Relaxed structures: Ag2CuAl

Films of Ag2CuAl with (100) faces were cut to different thicknesses. Each has the bulk's composition, and bare surfaces. The in-plane lattice was held at the bulk's, and all atoms relaxed.

The (100) surface of Ag2CuAl (I-4m2), 3.8 Å film, relaxed in PBEsol (GPAW):
8
Lattice="3.8564 0 0 0 7.9945 0 0 0 14.9126" pbc="T T F"
Ag 1.928 3.824 6.337
Ag 0 6.146 6.304
Cu 1.928 0.146 6.795
Al 0 1.875 6.769
Cu 0 4.143 8.117
Al 1.928 5.873 8.143
Ag 1.928 2.149 8.609
Ag 0 7.822 8.576

The (100) surface of Ag2CuAl (I-4m2), 5.7 Å film, relaxed in PBEsol (GPAW):
12
Lattice="3.8564 0 0 0 7.9945 0 0 0 16.8252" pbc="T T F"
Al 0 1.955 6.503
Ag 1.928 3.959 6.456
Ag 0 6.03 6.504
Cu 1.928 0.035 6.612
Ag 0 0.018 8.413
Ag 1.928 2.043 8.413
Cu 0 4.003 8.413
Al 1.928 5.952 8.413
Cu 1.928 0.035 10.213
Al 0 1.955 10.322
Ag 0 6.03 10.321
Ag 1.928 3.959 10.369

The (100) surface of Ag2CuAl (I-4m2), 7.7 Å film, relaxed in PBEsol (GPAW):
16
Lattice="3.8564 0 0 0 7.9945 0 0 0 18.7377" pbc="T T F"
Ag 0 6.069 6.432
Al 0 1.925 6.534
Ag 1.928 3.896 6.45
Cu 1.928 0.094 6.624
Cu 0 4.003 8.323
Al 1.928 5.971 8.264
Ag 0 0.023 8.465
Ag 1.928 2.003 8.504
Ag 0 6.001 10.234
Ag 1.928 4.02 10.273
Cu 1.928 0.006 10.415
Al 0 1.974 10.474
Cu 0 4.091 12.114
Al 1.928 5.922 12.203
Ag 1.928 2.071 12.306
Ag 0 7.893 12.288
